Relaxed structures: Sc3GaN4

In Sc3GaN4, every Ga atom was replaced by B or Al. Each began in the structure of Sc3GaN4, and the atoms and the lattice relaxed within its symmetry.

Sc3BN4 (Amm2), unstable to distortion according to a learned potential, relaxed in PBE (VASP):
{"group": "Amm2", "cell": {"a": 4.537, "b": 6.268, "c": 6.346}, "sites": [["B", "2b", 0.5, 0, 0.4371], ["N", "2a", 0, 0, 0.0651], ["N", "2a", 0, 0, 0.5836], ["N", "4e", 0.5, 0.2076, 0.3596], ["Sc", "2b", 0.5, 0, 0.0492], ["Sc", "4d", 0, 0.2488, 0.8129]]}
